Relaxed structures: Ti10CdIn

A uniaxial stress strained Ti10CdIn along [100]. Positive strain is tensile. Indices refer to the conventional cell of the ordered crystal (C2/m). The atoms and the rest of the lattice relaxed, so that the only stress is the imposed one.

Ti10CdIn (C2/m), relaxed in LDA (VASP):
{"group": "C2/m", "cell": {"a": 8.124, "b": 8.037, "c": 6.406, "beta": 108.48}, "sites": [["Cd", "2a", 0, 0, 0], ["In", "2b", 0, 0.5, 0], ["Ti", "4e", 0.25, 0.25, 0], ["Ti", "4i", 0.1648, 0, 0.6596], ["Ti", "4i", 0.1651, 0.5, 0.6593], ["Ti", "8j", 0.0858, 0.25, 0.3433]]}

Ti10CdIn (C2/m), relaxed in optPBE-vdW (VASP):
{"group": "C2/m", "cell": {"a": 8.364, "b": 8.279, "c": 6.543, "beta": 108.64}, "sites": [["Cd", "2a", 0, 0, 0], ["In", "2b", 0, 0.5, 0], ["Ti", "4e", 0.25, 0.25, 0], ["Ti", "4i", 0.1645, 0, 0.6581], ["Ti", "4i", 0.1648, 0.5, 0.6583], ["Ti", "8j", 0.0863, 0.2501, 0.3453]]}

Ti10CdIn (C2/m), relaxed in r2SCAN+rVV10 (our DFT code):
{"group": "C2/m", "cell": {"a": 8.326, "b": 8.25, "c": 6.484, "beta": 108.72}, "sites": [["Cd", "2a", 0, 0, 0], ["In", "2b", 0, 0.5, 0], ["Ti", "4e", 0.25, 0.25, 0], ["Ti", "4i", 0.1643, 0, 0.6597], ["Ti", "4i", 0.1656, 0.5, 0.6597], ["Ti", "8j", 0.0861, 0.25, 0.3444]]}

Ti10CdIn (C2/m), relaxed in HSE12 (our DFT code):
{"group": "C2/m", "cell": {"a": 8.403, "b": 8.401, "c": 6.375, "beta": 109.16}, "sites": [["Cd", "2a", 0, 0, 0], ["In", "2b", 0, 0.5, 0], ["Ti", "4e", 0.25, 0.25, 0], ["Ti", "4i", 0.1588, 0.5, 0.6593], ["Ti", "4i", 0.1694, 0, 0.6547], ["Ti", "8j", 0.0879, 0.2559, 0.3513]]}

Ti10CdIn (C2/m), -1% uniaxial strain along [100], relaxed in r2SCAN (our DFT code):
{"group": "C2/m", "cell": {"a": 8.274, "b": 8.308, "c": 6.518, "beta": 108.49}, "sites": [["Cd", "2a", 0, 0, 0], ["In", "2b", 0, 0.5, 0], ["Ti", "4e", 0.25, 0.25, 0], ["Ti", "4i", 0.1642, 0, 0.6591], ["Ti", "4i", 0.1654, 0.5, 0.6593], ["Ti", "8j", 0.0861, 0.2503, 0.3443]]}

Ti10CdIn (C2/m), -1% uniaxial strain along [100], relaxed in PBEsol (our DFT code):
{"group": "C2/m", "cell": {"a": 8.158, "b": 8.188, "c": 6.49, "beta": 108.32}, "sites": [["Cd", "2a", 0, 0, 0], ["In", "2b", 0, 0.5, 0], ["Ti", "4e", 0.25, 0.25, 0], ["Ti", "4i", 0.1646, 0, 0.659], ["Ti", "4i", 0.1651, 0.5, 0.6588], ["Ti", "8j", 0.0858, 0.2501, 0.3432]]}

Ti10CdIn (C2/m), -1% uniaxial strain along [100], relaxed in optPBE-vdW (VASP):
{"group": "C2/m", "cell": {"a": 8.282, "b": 8.309, "c": 6.563, "beta": 108.39}, "sites": [["Cd", "2a", 0, 0, 0], ["In", "2b", 0, 0.5, 0], ["Ti", "4e", 0.25, 0.25, 0], ["Ti", "4i", 0.1644, 0, 0.6578], ["Ti", "4i", 0.1647, 0.5, 0.6581], ["Ti", "8j", 0.0862, 0.2504, 0.3447]]}

Ti10CdIn (C2/m), -1% uniaxial strain along [100], relaxed in r2SCAN+rVV10 (our DFT code):
{"group": "C2/m", "cell": {"a": 8.246, "b": 8.279, "c": 6.504, "beta": 108.47}, "sites": [["Cd", "2a", 0, 0, 0], ["In", "2b", 0, 0.5, 0], ["Ti", "4e", 0.25, 0.25, 0], ["Ti", "4i", 0.1643, 0, 0.6595], ["Ti", "4i", 0.1656, 0.5, 0.6596], ["Ti", "8j", 0.086, 0.2503, 0.3438]]}

Ti10CdIn (C2/m), -1% uniaxial strain along [100], relaxed in HSE12 (our DFT code):
{"group": "C2/m", "cell": {"a": 8.328, "b": 8.422, "c": 6.391, "beta": 108.91}, "sites": [["Cd", "2a", 0, 0, 0], ["In", "2b", 0, 0.5, 0], ["Ti", "4e", 0.25, 0.25, 0], ["Ti", "4i", 0.1591, 0.5, 0.6588], ["Ti", "4i", 0.169, 0, 0.6551], ["Ti", "8j", 0.0878, 0.256, 0.3509]]}

Ti10CdIn (C2/m), -1% uniaxial strain along [100], relaxed in LDA (SIESTA):
{"group": "C2/m", "cell": {"a": 8.071, "b": 8.069, "c": 6.431, "beta": 108.27}, "sites": [["Cd", "2a", 0, 0, 0], ["In", "2b", 0, 0.5, 0], ["Ti", "4e", 0.25, 0.25, 0], ["Ti", "4i", 0.1642, 0, 0.6596], ["Ti", "4i", 0.1656, 0.5, 0.6588], ["Ti", "8j", 0.0858, 0.2497, 0.343]]}

Ti10CdIn (C2/m), -2% uniaxial strain along [100], relaxed in r2SCAN (our DFT code):
{"group": "C2/m", "cell": {"a": 8.191, "b": 8.339, "c": 6.539, "beta": 108.24}, "sites": [["Cd", "2a", 0, 0, 0], ["In", "2b", 0, 0.5, 0], ["Ti", "4e", 0.25, 0.25, 0], ["Ti", "4i", 0.1642, 0, 0.6589], ["Ti", "4i", 0.1654, 0.5, 0.659], ["Ti", "8j", 0.086, 0.2506, 0.3437]]}

Ti10CdIn (C2/m), -2% uniaxial strain along [100], relaxed in PBEsol (our DFT code):
{"group": "C2/m", "cell": {"a": 8.076, "b": 8.222, "c": 6.509, "beta": 108.07}, "sites": [["Cd", "2a", 0, 0, 0], ["In", "2b", 0, 0.5, 0], ["Ti", "4e", 0.25, 0.25, 0], ["Ti", "4i", 0.1644, 0, 0.6588], ["Ti", "4i", 0.1651, 0.5, 0.6585], ["Ti", "8j", 0.0857, 0.2504, 0.3426]]}

Ti10CdIn (C2/m), -2% uniaxial strain along [100], relaxed in optPBE-vdW (VASP):
{"group": "C2/m", "cell": {"a": 8.198, "b": 8.341, "c": 6.585, "beta": 108.14}, "sites": [["Cd", "2a", 0, 0, 0], ["In", "2b", 0, 0.5, 0], ["Ti", "4e", 0.25, 0.25, 0], ["Ti", "4i", 0.1643, 0, 0.6576], ["Ti", "4i", 0.1647, 0.5, 0.6578], ["Ti", "8j", 0.086, 0.2506, 0.3441]]}

Ti10CdIn (C2/m), -2% uniaxial strain along [100], relaxed in r2SCAN+rVV10 (our DFT code):
{"group": "C2/m", "cell": {"a": 8.162, "b": 8.311, "c": 6.524, "beta": 108.22}, "sites": [["Cd", "2a", 0, 0, 0], ["In", "2b", 0, 0.5, 0], ["Ti", "4e", 0.25, 0.25, 0], ["Ti", "4i", 0.1642, 0, 0.6593], ["Ti", "4i", 0.1656, 0.5, 0.6593], ["Ti", "8j", 0.0858, 0.2505, 0.3433]]}

Ti10CdIn (C2/m), -2% uniaxial strain along [100], relaxed in HSE12 (our DFT code):
{"group": "C2/m", "cell": {"a": 8.244, "b": 8.442, "c": 6.412, "beta": 108.62}, "sites": [["Cd", "2a", 0, 0, 0], ["In", "2b", 0, 0.5, 0], ["Ti", "4e", 0.25, 0.25, 0], ["Ti", "4i", 0.1595, 0.5, 0.6582], ["Ti", "4i", 0.1687, 0, 0.6553], ["Ti", "8j", 0.0876, 0.2563, 0.3505]]}

Ti10CdIn (C2/m), -2% uniaxial strain along [100], relaxed in LDA (SIESTA):
{"group": "C2/m", "cell": {"a": 7.99, "b": 8.108, "c": 6.449, "beta": 108.03}, "sites": [["Cd", "2a", 0, 0, 0], ["In", "2b", 0, 0.5, 0], ["Ti", "4e", 0.25, 0.25, 0], ["Ti", "4i", 0.164, 0, 0.6593], ["Ti", "4i", 0.1656, 0.5, 0.6585], ["Ti", "8j", 0.0856, 0.2499, 0.3424]]}

Ti10CdIn (C2/m), -3% uniaxial strain along [100], relaxed in r2SCAN (our DFT code):
{"group": "C2/m", "cell": {"a": 8.107, "b": 8.372, "c": 6.561, "beta": 107.98}, "sites": [["Cd", "2a", 0, 0, 0], ["In", "2b", 0, 0.5, 0], ["Ti", "4e", 0.25, 0.25, 0], ["Ti", "4i", 0.164, 0, 0.6587], ["Ti", "4i", 0.1654, 0.5, 0.6588], ["Ti", "8j", 0.0859, 0.2509, 0.3433]]}

Ti10CdIn (C2/m), -3% uniaxial strain along [100], relaxed in PBEsol (our DFT code):
{"group": "C2/m", "cell": {"a": 7.993, "b": 8.258, "c": 6.529, "beta": 107.82}, "sites": [["Cd", "2a", 0, 0, 0], ["In", "2b", 0, 0.5, 0], ["Ti", "4e", 0.25, 0.25, 0], ["Ti", "4i", 0.1642, 0, 0.6586], ["Ti", "4i", 0.1651, 0.5, 0.6582], ["Ti", "8j", 0.0856, 0.2507, 0.3421]]}

Ti10CdIn (C2/m), -3% uniaxial strain along [100], relaxed in LDA (VASP):
{"group": "C2/m", "cell": {"a": 7.879, "b": 8.146, "c": 6.462, "beta": 107.74}, "sites": [["Cd", "2a", 0, 0, 0], ["In", "2b", 0, 0.5, 0], ["Ti", "4e", 0.25, 0.25, 0], ["Ti", "4i", 0.1642, 0, 0.6588], ["Ti", "4i", 0.1652, 0.5, 0.6583], ["Ti", "8j", 0.0854, 0.2507, 0.3416]]}

Ti10CdIn (C2/m), -3% uniaxial strain along [100], relaxed in optPBE-vdW (VASP):
{"group": "C2/m", "cell": {"a": 8.115, "b": 8.376, "c": 6.606, "beta": 107.89}, "sites": [["Cd", "2a", 0, 0, 0], ["In", "2b", 0, 0.5, 0], ["Ti", "4e", 0.25, 0.25, 0], ["Ti", "4i", 0.1641, 0, 0.6574], ["Ti", "4i", 0.1647, 0.5, 0.6575], ["Ti", "8j", 0.0859, 0.2509, 0.3436]]}

Ti10CdIn (C2/m), -3% uniaxial strain along [100], relaxed in r2SCAN+rVV10 (our DFT code):
{"group": "C2/m", "cell": {"a": 8.079, "b": 8.344, "c": 6.546, "beta": 107.96}, "sites": [["Cd", "2a", 0, 0, 0], ["In", "2b", 0, 0.5, 0], ["Ti", "4e", 0.25, 0.25, 0], ["Ti", "4i", 0.164, 0, 0.6591], ["Ti", "4i", 0.1656, 0.5, 0.6591], ["Ti", "8j", 0.0858, 0.2508, 0.3429]]}

Ti10CdIn (C2/m), -3% uniaxial strain along [100], relaxed in HSE06 (our DFT code):
{"group": "C2/m", "cell": {"a": 8.121, "b": 8.435, "c": 6.475, "beta": 108.17}, "sites": [["Cd", "2a", 0, 0, 0], ["In", "2b", 0, 0.5, 0], ["Ti", "4e", 0.25, 0.25, 0], ["Ti", "4i", 0.1636, 0.5, 0.6575], ["Ti", "4i", 0.1652, 0, 0.6575], ["Ti", "8j", 0.0868, 0.2541, 0.347]]}

Ti10CdIn (C2/m), -3% uniaxial strain along [100], relaxed in HSE12 (our DFT code):
{"group": "C2/m", "cell": {"a": 8.16, "b": 8.461, "c": 6.438, "beta": 108.3}, "sites": [["Cd", "2a", 0, 0, 0], ["In", "2b", 0, 0.5, 0], ["Ti", "4e", 0.25, 0.25, 0], ["Ti", "4i", 0.1598, 0.5, 0.6574], ["Ti", "4i", 0.1684, 0, 0.6555], ["Ti", "8j", 0.0876, 0.2568, 0.3502]]}

Ti10CdIn (C2/m), -3% uniaxial strain along [100], other dimensions held, relaxed in r2SCAN (our DFT code):
{"group": "C2/m", "cell": {"a": 8.107, "b": 8.278, "c": 6.479, "beta": 108.22}, "sites": [["Cd", "2a", 0, 0, 0], ["In", "2b", 0, 0.5, 0], ["Ti", "4e", 0.25, 0.25, 0], ["Ti", "4i", 0.1642, 0, 0.6595], ["Ti", "4i", 0.1657, 0.5, 0.6594], ["Ti", "8j", 0.0858, 0.2506, 0.3431]]}

Ti10CdIn (C2/m), -3% uniaxial strain along [100], other dimensions held, relaxed in PBEsol (our DFT code):
{"group": "C2/m", "cell": {"a": 7.993, "b": 8.158, "c": 6.449, "beta": 108.05}, "sites": [["Cd", "2a", 0, 0, 0], ["In", "2b", 0, 0.5, 0], ["Ti", "4e", 0.25, 0.25, 0], ["Ti", "4i", 0.1645, 0, 0.6594], ["Ti", "4i", 0.1653, 0.5, 0.659], ["Ti", "8j", 0.0855, 0.2504, 0.3418]]}

Ti10CdIn (C2/m), -3% uniaxial strain along [100], other dimensions held, relaxed in optPBE-vdW (VASP):
{"group": "C2/m", "cell": {"a": 8.115, "b": 8.279, "c": 6.523, "beta": 108.13}, "sites": [["Cd", "2a", 0, 0, 0], ["In", "2b", 0, 0.5, 0], ["Ti", "4e", 0.25, 0.25, 0], ["Ti", "4i", 0.1644, 0, 0.6583], ["Ti", "4i", 0.165, 0.5, 0.6583], ["Ti", "8j", 0.0858, 0.2506, 0.3433]]}

Ti10CdIn (C2/m), -3% uniaxial strain along [100], other dimensions held, relaxed in r2SCAN+rVV10 (our DFT code):
{"group": "C2/m", "cell": {"a": 8.079, "b": 8.248, "c": 6.464, "beta": 108.2}, "sites": [["Cd", "2a", 0, 0, 0], ["In", "2b", 0, 0.5, 0], ["Ti", "4e", 0.25, 0.25, 0], ["Ti", "4i", 0.1642, 0, 0.6599], ["Ti", "4i", 0.1658, 0.5, 0.6597], ["Ti", "8j", 0.0857, 0.2505, 0.3427]]}

Ti10CdIn (C2/m), -3% uniaxial strain along [100], other dimensions held, relaxed in HSE12 (our DFT code):
{"group": "C2/m", "cell": {"a": 8.16, "b": 8.404, "c": 6.349, "beta": 108.67}, "sites": [["Cd", "2a", 0, 0, 0], ["In", "2b", 0, 0.5, 0], ["Ti", "4e", 0.25, 0.25, 0], ["Ti", "4i", 0.1609, 0.5, 0.6589], ["Ti", "4i", 0.1679, 0, 0.6565], ["Ti", "8j", 0.0873, 0.2558, 0.3495]]}

Ti10CdIn (C2/m), -3% uniaxial strain along [100], other dimensions held, relaxed in LDA (SIESTA):
{"group": "C2/m", "cell": {"a": 7.908, "b": 8.028, "c": 6.395, "beta": 107.99}, "sites": [["Cd", "2a", 0, 0, 0], ["In", "2b", 0, 0.5, 0], ["Ti", "4e", 0.25, 0.25, 0], ["Ti", "4i", 0.1642, 0, 0.66], ["Ti", "4i", 0.1658, 0.5, 0.6591], ["Ti", "8j", 0.0854, 0.2499, 0.3416]]}
